Relaxed structures: Ca4AuGa3

One point defect at a time was put into Ca4AuGa3: Ca vacancy (next to 2 Au and 5 Ga); Ca vacancy (next to 4 Au and 3 Ga); Au-on-Ga antisite (site 2 of 3). The perfect cell has 32 atoms. Its lattice was held, and the atoms relaxed.

Ca4AuGa3 (Pmm2), relaxed in r2SCAN:
{"group": "Pmm2", "cell": {"a": 4.173, "b": 4.394, "c": 11.292}, "sites": [["Au", "1a", 0, 0, 0.7123], ["Ca", "1a", 0, 0, 0.0022], ["Ca", "1b", 0, 0.5, 0.2917], ["Ca", "1c", 0.5, 0, 0.5047], ["Ca", "1d", 0.5, 0.5, 0.7941], ["Ga", "1b", 0, 0.5, 0.5833], ["Ga", "1c", 0.5, 0, 0.2163], ["Ga", "1d", 0.5, 0.5, 0.0807]]}

Ca4AuGa3 (Pmm2), relaxed in PBEsol:
{"group": "Pmm2", "cell": {"a": 3.98, "b": 4.43, "c": 11.308}, "sites": [["Au", "1a", 0, 0, 0.7123], ["Ca", "1a", 0, 0, 0.9989], ["Ca", "1b", 0, 0.5, 0.2952], ["Ca", "1c", 0.5, 0, 0.5044], ["Ca", "1d", 0.5, 0.5, 0.7949], ["Ga", "1b", 0, 0.5, 0.5827], ["Ga", "1c", 0.5, 0, 0.2167], ["Ga", "1d", 0.5, 0.5, 0.0802]]}

A neutral Ca vacancy (next to 2 Au and 5 Ga) in Ca4AuGa3 (Pmm2), 32-atom cell, relaxed in r2SCAN:
{"group": "Fmm2", "cell": {"a": 8.788, "b": 16.694, "c": 22.584}, "sites": [["Au", "8c", 0, 0.1221, 0.2688], ["Au", "8c", 0, 0.127, 0.7698], ["Ca", "4a", 0, 0, 0.3719], ["Ca", "8b", 0.25, 0.25, 0.2283], ["Ca", "8c", 0, 0.1259, 0.6229], ["Ca", "8c", 0, 0.1272, 0.1249], ["Ca", "8c", 0, 0.2462, 0.3728], ["Ca", "8d", 0.2427, 0, 0.7289], ["Ca", "16e", 0.241, 0.1233, 0.9776], ["Ga", "4a", 0, 0, 0.0257], ["Ga", "4a", 0, 0, 0.5148], ["Ga", "8b", 0.25, 0.25, 0.0841], ["Ga", "8c", 0, 0.2471, 0.5158], ["Ga", "8d", 0.2477, 0, 0.5853], ["Ga", "16e", 0.2456, 0.1253, 0.8327]]}

A neutral Ca vacancy (next to 2 Au and 5 Ga) in Ca4AuGa3 (Pmm2), 32-atom cell, relaxed in PBEsol:
{"group": "Fmm2", "cell": {"a": 8.861, "b": 15.921, "c": 22.615}, "sites": [["Au", "8c", 0, 0.1184, 0.2686], ["Au", "8c", 0, 0.1192, 0.7693], ["Ca", "4a", 0, 0, 0.3769], ["Ca", "8b", 0.25, 0.25, 0.2335], ["Ca", "8c", 0, 0.1266, 0.6255], ["Ca", "8c", 0, 0.1287, 0.1253], ["Ca", "8c", 0, 0.2456, 0.3695], ["Ca", "8d", 0.2485, 0, 0.2221], ["Ca", "16e", 0.2397, 0.123, 0.9759], ["Ga", "4a", 0, 0, 0.0228], ["Ga", "4a", 0, 0, 0.5166], ["Ga", "8b", 0.25, 0.25, 0.0843], ["Ga", "8c", 0, 0.2451, 0.5148], ["Ga", "8d", 0.2484, 0, 0.5847], ["Ga", "16e", 0.2344, 0.1017, 0.8355]]}

A neutral Ca vacancy (next to 4 Au and 3 Ga) in Ca4AuGa3 (Pmm2), 32-atom cell, relaxed in r2SCAN:
{"group": "Fmm2", "cell": {"a": 8.788, "b": 16.694, "c": 22.584}, "sites": [["Au", "16e", 0.2413, 0.1302, 0.5232], ["Ca", "4a", 0, 0, 0.4882], ["Ca", "8b", 0.25, 0.25, 0.1266], ["Ca", "8c", 0, 0.1242, 0.2399], ["Ca", "8c", 0, 0.1283, 0.7331], ["Ca", "8c", 0, 0.2472, 0.4841], ["Ca", "8d", 0.2368, 0, 0.1194], ["Ca", "16e", 0.2382, 0.1237, 0.8821], ["Ga", "4a", 0, 0, 0.3462], ["Ga", "4a", 0, 0, 0.8336], ["Ga", "8b", 0.25, 0.25, 0.2738], ["Ga", "8c", 0, 0.073, 0.9966], ["Ga", "8c", 0, 0.1261, 0.5927], ["Ga", "8c", 0, 0.2472, 0.3418], ["Ga", "8d", 0.2467, 0, 0.2731]]}

A neutral Ca vacancy (next to 4 Au and 3 Ga) in Ca4AuGa3 (Pmm2), 32-atom cell, relaxed in PBEsol:
{"group": "Fmm2", "cell": {"a": 8.861, "b": 15.921, "c": 22.615}, "sites": [["Au", "16e", 0.2409, 0.1312, 0.5231], ["Ca", "4a", 0, 0, 0.4867], ["Ca", "8b", 0.25, 0.25, 0.1265], ["Ca", "8c", 0, 0.1246, 0.2378], ["Ca", "8c", 0, 0.1269, 0.7319], ["Ca", "8c", 0, 0.2436, 0.4829], ["Ca", "8d", 0.23, 0, 0.1191], ["Ca", "16e", 0.237, 0.1238, 0.8834], ["Ga", "4a", 0, 0, 0.3458], ["Ga", "4a", 0, 0, 0.8358], ["Ga", "8b", 0.25, 0.25, 0.2733], ["Ga", "8c", 0, 0.0754, 0.9987], ["Ga", "8c", 0, 0.1206, 0.5933], ["Ga", "8c", 0, 0.2465, 0.3421], ["Ga", "8d", 0.247, 0, 0.2729]]}

A neutral Au-on-Ga antisite (site 2 of 3) in Ca4AuGa3 (Pmm2), 32-atom cell, relaxed in r2SCAN:
{"group": "Fmm2", "cell": {"a": 8.788, "b": 16.694, "c": 22.584}, "sites": [["Au", "4a", 0, 0, 0.0184], ["Au", "8c", 0, 0.1246, 0.269], ["Au", "8c", 0, 0.126, 0.7682], ["Ca", "4a", 0, 0, 0.3725], ["Ca", "4a", 0, 0, 0.8737], ["Ca", "8b", 0.25, 0.25, 0.2282], ["Ca", "8c", 0, 0.1249, 0.1226], ["Ca", "8c", 0, 0.1277, 0.6245], ["Ca", "8c", 0, 0.2498, 0.8726], ["Ca", "8d", 0.2488, 0, 0.7281], ["Ca", "16e", 0.2488, 0.1238, 0.9792], ["Ga", "4a", 0, 0, 0.5166], ["Ga", "8b", 0.25, 0.25, 0.0837], ["Ga", "8c", 0, 0.2486, 0.5161], ["Ga", "8d", 0.2425, 0, 0.5854], ["Ga", "16e", 0.2497, 0.1248, 0.8336]]}

A neutral Au-on-Ga antisite (site 2 of 3) in Ca4AuGa3 (Pmm2), 32-atom cell, relaxed in PBEsol:
{"group": "Fmm2", "cell": {"a": 8.861, "b": 15.921, "c": 22.615}, "sites": [["Au", "4a", 0, 0, 0.0197], ["Au", "8c", 0, 0.1245, 0.2687], ["Au", "8c", 0, 0.1257, 0.7686], ["Ca", "4a", 0, 0, 0.3728], ["Ca", "4a", 0, 0, 0.8741], ["Ca", "8b", 0.25, 0.25, 0.2276], ["Ca", "8c", 0, 0.1242, 0.1236], ["Ca", "8c", 0, 0.1258, 0.6265], ["Ca", "8c", 0, 0.2495, 0.3728], ["Ca", "8d", 0.2498, 0, 0.7277], ["Ca", "16e", 0.2456, 0.1231, 0.9776], ["Ga", "4a", 0, 0, 0.5172], ["Ga", "8b", 0.25, 0.25, 0.0843], ["Ga", "8c", 0, 0.2446, 0.516], ["Ga", "8d", 0.2451, 0, 0.5844], ["Ga", "16e", 0.2492, 0.125, 0.8337]]}
